Crystal record: CaMn3Te4 (P-3m1)

This crystal was derived from CdMn3Te4 (P-3m1; itself made from MnTe by substitution) by replacing Cd by Ca.

The geometry is from PBE (GPAW, 650 eV cutoff) under symmetry constraints. Single-point runs followed with all-electron LDA (FLEUR). Values from the machine-learned potential PET-OMat-S and PBEsol (VASP) follow a separate relaxation.

Computing times, on virtual CPUs of a shared server
Method | k-points | One run
PBE (GPAW) | 10×10×3 | 2.6 min on 8 CPUs
PBEsol (VASP) | 10×10×3 | not given
LDA (FLEUR) | 10×10×3 | not given
PET-OMat-S | n/a | under 1 s on 1 CPU
One run is the wall time to compute the 8-atom cell from scratch, at fixed geometry with those k-points, plus any analysis of its bands, orbitals and charges, which differs between methods.

The density of states is a broadened average over interpolated bands, and can be 20% or more from the value at the Fermi level itself. The formation energy's elemental references include antiferromagnetic fcc Mn. Bulk CaMn3Te4 was computed with parallel spins. At its relaxed geometry under PBE, one antiparallel start ends about 105 meV per magnetic atom lower, so the moment, gap and stability given are not the ground state's.

The crystal is trigonal (P-3m1). Its primitive cell in extended XYZ format, in Å:
8
Lattice="2.1191 3.6703 0 2.1191 -3.6703 0 0 0 -13.0679" pbc="T T T"
Mn 0 0 -3.56
Mn 0 0 -6.534
Mn 0 0 -9.508
Ca 0 0 0
Te 2.119 -1.223 -2.012
Te 2.119 1.223 -5.084
Te 2.119 -1.223 -7.984
Te 2.119 1.223 -11.056

Property | PBE | PET-OMat-S | PBEsol | LDA
Formation energy (eV/atom) | −0.404 | −0.466 | −0.370 | n/a
Spin moment per atom (μB) | 1.62 | n/a | 1.51 | 1.55
Volume per atom (Å³) | 25.41 | 25.83 | 23.68 | n/a
Bulk modulus (GPa) | n/a | 37 | n/a | n/a
Density of states at E_F (states/eV per atom) | 0.52 | n/a | 0.74 | 0.74

It has no band gap in PBE, and the states at the Fermi level are mainly Mn d and Te p.

At 0 K, PET-OMat-S finds no imaginary vibration in a supercell of 32 atoms.